Relaxed structures: Ir2NbVO8

In Ir2NbVO8, one O atom in 16 (next to 1 Ir and 2 Nb) was replaced by N, F or Cl. All runs used one cell of 24 atoms, in which the atoms and the lattice relaxed.

N substituting for O (next to 1 Ir and 2 Nb) in Ir2NbVO8 (Pmmm), 1 in 16, spin-polarized, relaxed in PBEsol:
{"group": "Cmm2", "cell": {"a": 6.141, "b": 12.891, "c": 6.472}, "sites": [["Ir", "2a", 0, 0, 0.4941], ["Ir", "2b", 0, 0.5, 0.5016], ["Ir", "4e", 0, 0.2501, 0.999], ["N", "2a", 0, 0, 0.2], ["Nb", "4d", 0.2431, 0, 0.0038], ["O", "2a", 0, 0, 0.8026], ["O", "2b", 0, 0.5, 0.197], ["O", "2b", 0, 0.5, 0.8038], ["O", "4e", 0, 0.2498, 0.3075], ["O", "4e", 0, 0.25, 0.6897], ["O", "8f", 0.2496, 0.3458, 0.9996], ["O", "8f", 0.2496, 0.4005, 0.5008], ["V", "4c", 0.25, 0.25, 0.4996]]}

F substituting for O (next to 1 Ir and 2 Nb) in Ir2NbVO8 (Pmmm), 1 in 16, spin-polarized, relaxed in PBEsol:
{"group": "Cmm2", "cell": {"a": 6.163, "b": 12.797, "c": 6.545}, "sites": [["F", "2a", 0, 0, 0.8046], ["Ir", "2a", 0, 0, 0.4881], ["Ir", "2b", 0, 0.5, 0.5106], ["Ir", "4e", 0, 0.252, 0.9951], ["Nb", "4d", 0.2295, 0.5, 0.0149], ["O", "2a", 0, 0, 0.1911], ["O", "2b", 0, 0.5, 0.217], ["O", "2b", 0, 0.5, 0.8053], ["O", "4e", 0, 0.2504, 0.3044], ["O", "4e", 0, 0.252, 0.6865], ["O", "8f", 0.2432, 0.1521, 0.9967], ["O", "8f", 0.2492, 0.0997, 0.5005], ["V", "4c", 0.25, 0.25, 0.4964]]}

Cl substituting for O (next to 1 Ir and 2 Nb) in Ir2NbVO8 (Pmmm), 1 in 16, spin-polarized, relaxed in PBEsol:
{"group": "Cmm2", "cell": {"a": 6.234, "b": 12.738, "c": 6.7}, "sites": [["Cl", "2a", 0, 0, 0.7846], ["Ir", "2a", 0, 0, 0.4632], ["Ir", "2b", 0, 0.5, 0.5126], ["Ir", "4e", 0, 0.2513, 0.0027], ["Nb", "4d", 0.2195, 0.5, 0.0213], ["O", "2a", 0, 0, 0.1725], ["O", "2b", 0, 0.5, 0.2278], ["O", "2b", 0, 0.5, 0.8074], ["O", "4e", 0, 0.2487, 0.3096], ["O", "4e", 0, 0.2518, 0.6927], ["O", "8f", 0.2463, 0.1537, 0.0065], ["O", "8f", 0.2487, 0.4, 0.4889], ["V", "4c", 0.25, 0.25, 0.4987]]}
